Relaxed structures: NiFe

Films of NiFe with (100) faces were cut to different thicknesses. Each has the bulk's composition, and bare surfaces. Indices refer to the conventional cell of the ordered crystal (Pmmn). On the cubic axes of the simpler crystal in which Fe and Ni aren't told apart, (100) is of the type {110}. The in-plane lattice was held at the bulk's, and all atoms relaxed.

NiFe (Pmmn), spin-polarized, relaxed in LDA (SIESTA):
{"group": "Pmmn", "origin": 2, "cell": {"a": 2.464, "b": 3.379, "c": 4.991}, "sites": [["Fe", "2a", 0.25, 0.25, 0.6338], ["Ni", "2a", 0.25, 0.25, 0.1274]]}

The (100) surface of NiFe (Pmmn), 3.8 Å film, spin-polarized, relaxed in PBEsol (VASP):
6
Lattice="5.0726 0 0 0 3.402 0 0 0 15.5045" pbc="T T F"
Fe 1.876 1.701 6.571
Ni 4.406 1.701 6.597
Ni 0.649 0 7.752
Fe 3.213 0 7.752
Fe 1.876 1.701 8.933
Ni 4.406 1.701 8.908

The (100) surface of NiFe (Pmmn), 3.8 Å film, spin-polarized, relaxed in LDA (SIESTA):
6
Lattice="4.9918 0 0 0 3.3779 0 0 0 15.5045" pbc="T T F"
Fe 1.854 1.689 6.602
Ni 4.333 1.689 6.612
Ni 0.63 0 7.752
Fe 3.161 0 7.752
Fe 1.854 1.689 8.903
Ni 4.333 1.689 8.892

The (100) surface of NiFe (Pmmn), 5.0 Å film, spin-polarized, relaxed in PBEsol (VASP):
8
Lattice="5.0726 0 0 0 3.402 0 0 0 16.7568" pbc="T T F"
Fe 1.892 1.701 6.55
Ni 4.413 1.701 6.603
Ni 0.656 0 7.712
Fe 3.228 0 7.729
Fe 1.845 1.701 9.027
Ni 4.417 1.701 9.045
Ni 0.659 0 10.154
Fe 3.181 0 10.207

The (100) surface of NiFe (Pmmn), 5.0 Å film, spin-polarized, relaxed in LDA (SIESTA):
8
Lattice="4.9918 0 0 0 3.3779 0 0 0 16.7568" pbc="T T F"
Fe 1.881 1.689 6.608
Ni 4.344 1.689 6.632
Ni 0.638 0 7.722
Fe 3.179 0 7.751
Fe 1.813 1.689 9.006
Ni 4.354 1.689 9.035
Ni 0.648 0 10.125
Fe 3.111 0 10.149

The (100) surface of NiFe (Pmmn), 6.3 Å film, spin-polarized, relaxed in PBEsol (VASP):
10
Lattice="5.0726 0 0 0 3.402 0 0 0 18.0091" pbc="T T F"
Fe 1.867 1.701 6.553
Ni 4.401 1.701 6.611
Ni 0.656 0 7.711
Fe 3.217 0 7.725
Fe 1.858 1.701 9.005
Ni 4.433 1.701 9.005
Ni 0.656 0 10.298
Fe 3.217 0 10.284
Ni 4.401 1.701 11.398
Fe 1.867 1.701 11.456

The (100) surface of NiFe (Pmmn), 6.3 Å film, spin-polarized, relaxed in LDA (SIESTA):
10
Lattice="4.9918 0 0 0 3.3779 0 0 0 18.0091" pbc="T T F"
Fe 1.847 1.689 6.608
Ni 4.329 1.689 6.648
Ni 0.64 0 7.734
Fe 3.166 0 7.745
Fe 1.828 1.689 9.005
Ni 4.357 1.689 9.005
Ni 0.64 0 10.275
Fe 3.166 0 10.265
Fe 1.847 1.689 11.401
Ni 4.329 1.689 11.361

The (100) surface of NiFe (Pmmn), 7.5 Å film, spin-polarized, relaxed in PBEsol (VASP):
12
Lattice="5.0726 0 0 0 3.402 0 0 0 19.2614" pbc="T T F"
Fe 1.886 1.701 6.565
Ni 4.409 1.701 6.614
Ni 0.653 0 7.723
Fe 3.228 0 7.738
Fe 1.86 1.701 8.993
Ni 4.429 1.701 9.006
Ni 0.643 0 10.256
Fe 3.212 0 10.268
Fe 1.845 1.701 11.524
Ni 4.419 1.701 11.538
Ni 0.664 0 12.648
Fe 3.186 0 12.696

The (100) surface of NiFe (Pmmn), 7.5 Å film, spin-polarized, relaxed in LDA (SIESTA):
12
Lattice="4.9918 0 0 0 3.3779 0 0 0 19.2614" pbc="T T F"
Fe 1.86 1.689 6.622
Ni 4.332 1.689 6.657
Ni 0.635 0 7.751
Fe 3.173 0 7.768
Fe 1.831 1.689 9
Ni 4.356 1.689 9.017
Ni 0.636 0 10.244
Fe 3.161 0 10.262
Fe 1.819 1.689 11.493
Ni 4.357 1.689 11.51
Ni 0.66 0 12.604
Fe 3.131 0 12.639
